Relaxed structures: B

The amount of Be in B was varied, by putting it in place of one B atom (6-fold site) in cells of 48 and 12 atoms. In each cell the atoms and the lattice relaxed.

B (R-3m), relaxed in vdW-DF-cx (VASP):
{"group": "R-3m", "cell": {"a": 4.902, "c": 12.552}, "sites": [["B", "18h", 0.0612, 0.5306, 0.8089], ["B", "18h", 0.0953, 0.5476, 0.0581]]}

B (R-3m), relaxed in MS0 (VASP):
{"group": "R-3m", "cell": {"a": 4.878, "c": 12.512}, "sites": [["B", "18h", 0.0601, 0.5301, 0.8093], ["B", "18h", 0.0957, 0.5479, 0.058]]}

Be substituting for B (6-fold site) in B (R-3m), 2.08% Be, spin-polarized, relaxed in PBEsol (GPAW):
48
Lattice="-4.8553 2.8032 -4.186 -4.8803 -2.8186 4.2048 0.0008 5.6358 4.2048" pbc="T T T"
B -3.882 2.241 -2.481
B -5.859 2.234 -2.391
B -4.864 3.958 -2.391
B -3.276 1.891 -0.928
B -6.417 1.894 -0.712
B -4.848 4.61 -0.712
B -7.292 -0.418 0.721
Be -3.884 2.243 0.739
B -3.284 6.524 0.721
B -2.453 -0.395 0.752
B -8.879 2.303 0.753
B -5.721 2.291 0.764
B -0.885 2.322 0.752
B -4.844 3.809 0.764
B -6.434 6.538 0.753
B -5.855 -0.576 1.809
B -3.89 -0.567 1.816
B -8.293 3.638 1.808
B -6.299 3.637 1.788
B -1.454 3.652 1.816
B -7.297 5.363 1.808
B -2.429 5.359 1.809
B -4.874 1.131 1.862
B -3.416 3.656 1.862
B -7.306 0.272 2.366
B -2.438 0.262 2.431
B -8.295 1.968 2.418
B -6.315 1.979 2.419
B -1.446 1.98 2.431
B -4.871 4.479 2.419
B -5.852 6.2 2.418
B -3.889 6.191 2.366
B -3.426 1.978 2.511
B -6.463 -0.895 3.473
B -3.309 -0.906 3.477
B -4.885 1.812 3.508
B -8.861 3.298 3.471
B -5.744 3.316 3.482
B -4.011 3.324 3.508
B -0.87 3.319 3.477
B -7.287 6.025 3.471
B -2.456 6.045 3.473
B -4.897 1.009 4.964
B -6.436 3.716 4.96
B -3.323 3.737 4.964
B -4.88 1.666 6.623
B -5.864 3.386 6.632
B -3.883 3.393 6.623

Be substituting for B (6-fold site) in B (R-3m), 2.08% Be, spin-polarized, relaxed in vdW-DF-cx (VASP):
48
Lattice="-4.8854 2.8206 -4.2059 -4.9095 -2.8355 4.2239 0.0009 5.6695 4.2239" pbc="T T T"
B -3.905 2.254 -2.493
B -5.896 2.247 -2.404
B -4.894 3.983 -2.404
B -3.297 1.904 -0.928
B -6.456 1.906 -0.712
B -4.879 4.638 -0.712
B -7.336 -0.419 0.721
Be -3.911 2.258 0.741
B -3.305 6.563 0.721
B -2.468 -0.397 0.752
B -8.932 2.317 0.753
B -5.756 2.305 0.763
B -0.89 2.336 0.752
B -4.874 3.832 0.763
B -6.473 6.577 0.753
B -5.891 -0.58 1.815
B -3.912 -0.572 1.822
B -8.345 3.66 1.814
B -6.337 3.659 1.795
B -1.461 3.674 1.822
B -7.342 5.397 1.814
B -2.443 5.391 1.815
B -4.903 1.141 1.866
B -3.439 3.676 1.866
B -7.349 0.273 2.379
B -2.452 0.263 2.443
B -8.347 1.981 2.43
B -6.352 1.992 2.431
B -1.453 1.992 2.443
B -4.901 4.505 2.431
B -5.889 6.238 2.43
B -3.911 6.228 2.379
B -3.448 1.991 2.52
B -6.501 -0.9 3.492
B -3.33 -0.911 3.495
B -4.914 1.822 3.526
B -8.915 3.318 3.489
B -5.778 3.336 3.501
B -4.035 3.344 3.526
B -0.876 3.339 3.495
B -7.331 6.061 3.489
B -2.471 6.08 3.492
B -4.926 1.016 4.983
B -6.475 3.739 4.979
B -3.343 3.758 4.983
B -4.909 1.675 6.655
B -5.9 3.406 6.663
B -3.905 3.414 6.655

Be substituting for B (6-fold site) in B (R-3m), 2.08% Be, spin-polarized, relaxed in r2SCAN (our DFT code):
48
Lattice="-4.8839 2.8197 -4.1944 -4.9076 -2.8405 4.208 0.0061 5.6704 4.208" pbc="T T T"
B -3.901 2.252 -2.489
B -5.905 2.237 -2.396
B -4.89 3.995 -2.396
B -3.287 1.898 -0.944
B -6.457 1.899 -0.713
B -4.873 4.642 -0.713
B -7.336 -0.427 0.715
B -2.471 -0.403 0.749
B -8.931 2.316 0.745
B -0.886 2.341 0.749
B -6.471 6.577 0.745
B -3.298 6.567 0.715
B -5.743 2.303 0.754
Be -3.915 2.26 0.753
B -4.866 3.822 0.754
B -5.901 -0.588 1.811
B -3.902 -0.581 1.82
B -8.348 3.649 1.807
B -6.319 3.648 1.789
B -1.448 3.67 1.82
B -7.334 5.405 1.807
B -2.441 5.405 1.811
B -4.896 1.144 1.862
B -3.439 3.668 1.862
B -2.45 0.249 2.432
B -7.348 0.266 2.36
B -8.351 1.981 2.412
B -6.331 1.993 2.415
B -1.44 1.998 2.432
B -4.892 4.486 2.415
B -5.891 6.241 2.412
B -3.904 6.231 2.36
B -3.449 1.991 2.509
B -6.504 -0.904 3.48
B -3.324 -0.917 3.483
B -4.906 1.823 3.512
B -8.912 3.311 3.474
B -5.767 3.33 3.487
B -4.031 3.338 3.512
B -0.868 3.337 3.483
B -7.324 6.062 3.474
B -2.47 6.085 3.48
B -4.921 1.008 4.964
B -6.473 3.737 4.955
B -3.334 3.758 4.964
B -4.905 1.659 6.627
B -5.907 3.41 6.633
B -3.889 3.418 6.627

Be substituting for B (6-fold site) in B (R-3m), 2.08% Be, spin-polarized, relaxed in MS0 (VASP):
48
Lattice="-4.8641 2.8083 -4.1964 -4.8846 -2.8294 4.2062 0.0081 5.6449 4.2062" pbc="T T T"
B -3.889 2.245 -2.487
B -5.878 2.23 -2.398
B -4.87 3.975 -2.398
B -3.283 1.895 -0.94
B -6.429 1.891 -0.717
B -4.852 4.622 -0.717
B -7.305 -0.422 0.713
B -2.461 -0.398 0.749
B -8.89 2.304 0.74
B -5.715 2.289 0.745
B -0.886 2.331 0.749
B -4.84 3.805 0.745
B -6.44 6.547 0.74
B -3.287 6.537 0.713
Be -3.891 2.246 0.76
B -5.871 -0.585 1.812
B -3.888 -0.581 1.822
B -8.306 3.634 1.804
B -6.294 3.634 1.789
B -1.441 3.658 1.822
B -7.3 5.376 1.804
B -2.429 5.377 1.812
B -4.873 1.136 1.858
B -3.42 3.652 1.858
B -7.314 0.268 2.356
B -2.439 0.25 2.429
B -8.31 1.971 2.405
B -6.306 1.983 2.41
B -1.436 1.987 2.429
B -4.871 4.469 2.41
B -5.862 6.212 2.405
B -3.889 6.2 2.356
B -3.43 1.98 2.503
B -6.473 -0.899 3.478
B -3.311 -0.914 3.481
B -4.883 1.811 3.509
B -8.868 3.298 3.469
B -5.743 3.316 3.485
B -4.01 3.323 3.509
B -0.864 3.325 3.481
B -7.29 6.031 3.469
B -2.458 6.055 3.478
B -4.897 1.006 4.96
B -6.441 3.719 4.951
B -3.319 3.738 4.96
B -4.879 1.655 6.621
B -5.877 3.393 6.627
B -3.873 3.397 6.621

Be substituting for B (6-fold site) in B (R-3m), 2.08% Be, spin-polarized, relaxed in PBE0 (our DFT code):
48
Lattice="-4.8627 2.8075 -4.1903 -4.8851 -2.8328 4.1994 0.0107 5.6471 4.1994" pbc="T T T"
B -3.889 2.245 -2.494
B -5.879 2.227 -2.396
B -4.868 3.978 -2.396
B -3.281 1.894 -0.957
B -6.424 1.887 -0.719
B -4.847 4.62 -0.719
B -7.303 -0.428 0.711
B -8.89 2.302 0.741
B -5.709 2.284 0.748
B -4.832 3.802 0.748
B -6.438 6.548 0.741
B -3.281 6.538 0.711
B -2.463 -0.399 0.752
Be -3.88 2.24 0.763
B -0.886 2.333 0.752
B -5.875 -0.588 1.807
B -3.886 -0.582 1.821
B -8.306 3.632 1.798
B -6.286 3.629 1.779
B -1.439 3.657 1.821
B -7.298 5.378 1.798
B -2.429 5.382 1.807
B -4.87 1.133 1.861
B -3.416 3.651 1.861
B -7.317 0.266 2.347
B -3.889 6.204 2.347
B -2.438 0.246 2.428
B -8.31 1.97 2.4
B -6.3 1.981 2.405
B -1.433 1.988 2.428
B -4.866 4.465 2.405
B -5.861 6.212 2.4
B -3.428 1.979 2.508
B -6.479 -0.898 3.47
B -3.309 -0.917 3.475
B -4.883 1.811 3.503
B -8.866 3.294 3.459
B -5.742 3.315 3.474
B -4.01 3.323 3.503
B -0.861 3.324 3.475
B -7.285 6.031 3.459
B -2.462 6.059 3.47
B -6.437 3.716 4.947
B -4.898 1.004 4.957
B -3.318 3.74 4.957
B -4.879 1.651 6.614
B -5.879 3.394 6.62
B -3.869 3.399 6.614

Be substituting for B (6-fold site) in B (R-3m), 2.08% Be, spin-polarized, relaxed in HSE06 (VASP):
48
Lattice="-4.8634 2.8079 -4.1911 -4.8858 -2.8336 4.2 0.011 5.648 4.2" pbc="T T T"
B -3.89 2.246 -2.495
B -5.879 2.227 -2.397
B -4.868 3.978 -2.397
B -3.282 1.895 -0.957
B -6.425 1.888 -0.719
B -4.847 4.62 -0.719
B -7.304 -0.428 0.711
B -8.891 2.302 0.741
B -5.71 2.284 0.748
B -4.833 3.803 0.748
B -6.439 6.549 0.741
B -3.281 6.539 0.711
B -2.464 -0.399 0.752
Be -3.879 2.24 0.763
B -0.886 2.333 0.752
B -5.876 -0.588 1.808
B -3.888 -0.582 1.821
B -8.307 3.632 1.798
B -6.287 3.63 1.779
B -1.44 3.658 1.821
B -7.299 5.378 1.798
B -2.429 5.383 1.808
B -4.87 1.132 1.861
B -3.415 3.652 1.861
B -7.318 0.267 2.348
B -3.89 6.204 2.348
B -2.439 0.247 2.429
B -8.31 1.969 2.4
B -6.301 1.981 2.405
B -1.433 1.988 2.429
B -4.867 4.467 2.405
B -5.861 6.212 2.4
B -3.428 1.979 2.509
B -6.479 -0.898 3.471
B -3.31 -0.917 3.475
B -4.883 1.811 3.503
B -8.866 3.294 3.459
B -5.742 3.315 3.474
B -4.01 3.324 3.503
B -0.861 3.325 3.475
B -7.286 6.031 3.459
B -2.462 6.06 3.471
B -6.437 3.717 4.947
B -4.899 1.004 4.957
B -3.319 3.74 4.957
B -4.879 1.652 6.615
B -5.879 3.394 6.621
B -3.87 3.4 6.615

Be substituting for B (6-fold site) in B (R-3m), 8.33% Be, spin-polarized, relaxed in PBEsol (GPAW):
12
Lattice="2.4504 4.2442 0 4.8487 0.0301 -0.0632 0.0702 2.7889 -4.2989" pbc="T T T"
B 2.471 2.418 -3.554
B 4.042 5.139 -3.554
Be 5.895 5.085 -3.603
B 1.001 2.252 -2.553
B 3.909 2.273 -2.44
B 4.887 3.967 -2.44
B 2.456 3.106 -1.889
B 3.439 4.808 -1.889
B 6.343 4.826 -1.775
B 1.598 1.907 -0.957
B 3.301 1.936 -0.759
B 4.874 4.662 -0.759

Be substituting for B (6-fold site) in B (R-3m), 8.33% Be, spin-polarized, relaxed in vdW-DF-cx (VASP):
12
Lattice="2.4636 4.2671 0 4.8799 0.0273 -0.0621 0.0677 2.8056 -4.3185" pbc="T T T"
B 2.485 2.431 -3.574
Be 5.924 5.114 -3.621
B 4.064 5.167 -3.574
B 1.006 2.264 -2.564
B 3.931 2.283 -2.455
B 4.916 3.988 -2.455
B 2.472 3.122 -1.894
B 3.459 4.833 -1.894
B 6.379 4.851 -1.784
B 1.607 1.917 -0.953
B 3.321 1.945 -0.758
B 4.903 4.685 -0.758

Be substituting for B (6-fold site) in B (R-3m), 8.33% Be, spin-polarized, relaxed in r2SCAN (our DFT code):
12
Lattice="2.4725 4.2826 0 4.8696 0.0436 -0.0492 0.0655 2.8172 -4.3157" pbc="T T T"
B 2.477 2.446 -3.568
Be 5.918 5.148 -3.585
B 4.066 5.197 -3.568
B 1.017 2.268 -2.555
B 3.914 2.291 -2.436
B 4.918 4.03 -2.436
B 2.47 3.125 -1.897
B 3.474 4.864 -1.897
B 6.364 4.891 -1.78
B 1.612 1.924 -0.969
B 3.314 1.961 -0.748
B 4.903 4.714 -0.748

Be substituting for B (6-fold site) in B (R-3m), 8.33% Be, spin-polarized, relaxed in MS0 (VASP):
12
Lattice="2.4613 4.2631 0 4.8504 0.0416 -0.0405 0.0564 2.8095 -4.314" pbc="T T T"
B 2.462 2.44 -3.567
Be 5.888 5.127 -3.572
B 4.041 5.174 -3.567
B 1.006 2.261 -2.544
B 3.896 2.282 -2.434
B 4.894 4.011 -2.434
B 2.458 3.116 -1.891
B 3.453 4.84 -1.891
B 6.335 4.868 -1.782
B 1.595 1.921 -0.959
B 3.299 1.954 -0.744
B 4.88 4.692 -0.744
